Relaxed structures: In4N3As

In In4N3As, one In atom in 16 (next to 2 N) was replaced by Si or Ge. All runs used one cell of 32 atoms, in which the atoms and the lattice relaxed.

In4N3As (Pmm2), relaxed in r2SCAN:
{"group": "Pmm2", "cell": {"a": 3.693, "b": 7.534, "c": 5.223}, "sites": [["As", "1d", 0.5, 0.5, 0.2542], ["In", "1a", 0, 0, 0.0226], ["In", "1b", 0, 0.5, 0.9141], ["In", "2h", 0.5, 0.2162, 0.5249], ["N", "1c", 0.5, 0, 0.2526], ["N", "2g", 0, 0.2278, 0.7533]]}

Si substituting for In (next to 2 N) in In4N3As (Pmm2), 1 in 16, relaxed in r2SCAN:
{"group": "Fmm2", "cell": {"a": 14.764, "b": 14.835, "c": 10.419}, "sites": [["As", "8c", 0, 0.1165, 0.8636], ["As", "8c", 0, 0.127, 0.3701], ["In", "4a", 0, 0, 0.2065], ["In", "8b", 0.25, 0.25, 0.2624], ["In", "8c", 0, 0.2478, 0.7066], ["In", "8d", 0.2459, 0, 0.7632], ["In", "16e", 0.1373, 0.1236, 0.5155], ["In", "16e", 0.1412, 0.125, 0.0121], ["N", "8d", 0.1096, 0, 0.6398], ["N", "8d", 0.1408, 0, 0.1249], ["N", "16e", 0.1364, 0.2498, 0.6239], ["N", "16e", 0.2481, 0.1239, 0.3776], ["Si", "4a", 0, 0, 0.7161]]}

Si substituting for In (next to 2 N) in In4N3As (Pmm2), 1 in 16, relaxed in PBEsol:
{"group": "Fmm2", "cell": {"a": 14.732, "b": 14.776, "c": 10.388}, "sites": [["As", "8c", 0, 0.1167, 0.8641], ["As", "8c", 0, 0.127, 0.3702], ["In", "4a", 0, 0, 0.2057], ["In", "8b", 0.25, 0.25, 0.2627], ["In", "8c", 0, 0.2477, 0.7059], ["In", "8d", 0.2458, 0, 0.7632], ["In", "16e", 0.1374, 0.1235, 0.5155], ["In", "16e", 0.1412, 0.125, 0.0121], ["N", "8d", 0.1105, 0, 0.6397], ["N", "8d", 0.1409, 0, 0.125], ["N", "16e", 0.1367, 0.2499, 0.6241], ["N", "16e", 0.2481, 0.1239, 0.3774], ["Si", "4a", 0, 0, 0.7157]]}

Ge substituting for In (next to 2 N) in In4N3As (Pmm2), 1 in 16, relaxed in r2SCAN:
{"group": "Fmm2", "cell": {"a": 14.85, "b": 14.877, "c": 10.414}, "sites": [["As", "8d", 0.1211, 0, 0.6335], ["As", "8d", 0.127, 0, 0.1274], ["Ge", "4a", 0, 0, 0.7809], ["In", "4a", 0, 0, 0.2917], ["In", "8b", 0.25, 0.25, 0.2381], ["In", "8c", 0, 0.2475, 0.7374], ["In", "8d", 0.2498, 0, 0.7955], ["In", "16e", 0.1241, 0.1386, 0.9853], ["In", "16e", 0.1246, 0.1419, 0.4877], ["N", "8c", 0, 0.119, 0.8635], ["N", "8c", 0, 0.139, 0.3747], ["N", "16e", 0.1241, 0.2485, 0.1229], ["N", "16e", 0.2497, 0.1365, 0.3759]]}

Ge substituting for In (next to 2 N) in In4N3As (Pmm2), 1 in 16, relaxed in PBEsol:
{"group": "Fmm2", "cell": {"a": 14.787, "b": 14.847, "c": 10.384}, "sites": [["As", "8d", 0.1219, 0, 0.6331], ["As", "8d", 0.1272, 0, 0.1271], ["Ge", "4a", 0, 0, 0.7809], ["In", "4a", 0, 0, 0.2921], ["In", "8b", 0.25, 0.25, 0.2378], ["In", "8c", 0, 0.2475, 0.7374], ["In", "8d", 0.25, 0, 0.7967], ["In", "16e", 0.124, 0.1387, 0.9852], ["In", "16e", 0.1246, 0.142, 0.4878], ["N", "8c", 0, 0.1197, 0.8635], ["N", "8c", 0, 0.139, 0.3745], ["N", "16e", 0.1241, 0.2484, 0.123], ["N", "16e", 0.2497, 0.1368, 0.3757]]}
